K4SeTe (R-3m)

The starting structure is that of K2Se (Fm-3m), with half of the Se replaced by Te in one ordered arrangement.

PBEsol: plane-wave DFT (GPAW), gave the structure
HSE06@PBE: hybrid DFT (GPAW), at the PBEsol geometry
MACE-MPA-0: machine-learned potential, relaxed for itself

Computing times, on virtual CPUs of a shared server
Method | k-points | One run
PBEsol (GPAW) | 6×6×6 | 2.7 min on 2 CPUs
HSE06@PBE (GPAW) | 3×3×3 | 3 min on 2 CPUs
MACE-MPA-0 | n/a | under 1 s on 1 CPU
One run is the wall time to compute the 6-atom cell from scratch, at fixed geometry with those k-points, plus any analysis of its bands, orbitals and charges, which differs between methods.

Spin-orbit coupling is left out of the properties listed below, though the crystal holds Te.

{"space_group": "R-3m (No. 166, hexagonal axes)", "abc_angstrom": [5.539, 5.539, 27.119], "angles": [90, 90, 120], "sites": [["K", "6c", 0, 0, 0.3793], ["K", "6c", 0, 0, 0.1291], ["Se", "3b", 0, 0, 0.5], ["Te", "3a", 0, 0, 0]]}

At 0 K, PBEsol finds no imaginary vibration at the zone centre.

Property | PBEsol | HSE06@PBE | MACE-MPA-0
Band gap (eV) | 2.02 | 2.80 | n/a
Formation energy (eV/atom) | −1.036 | n/a | −1.071
Volume per atom (Å³) | 40.03 | n/a | 42.46
Bulk modulus (GPa) | 16 | n/a | 12
Harmonic-mean electron mass (m_e) | 0.305 | n/a | n/a
Shear modulus (GPa) | 8 | n/a | 7
Highest TO phonon at Γ (cm⁻¹) | 127 | n/a | 125

In PBEsol the gap is nearly direct; the valence edge is mainly Te p.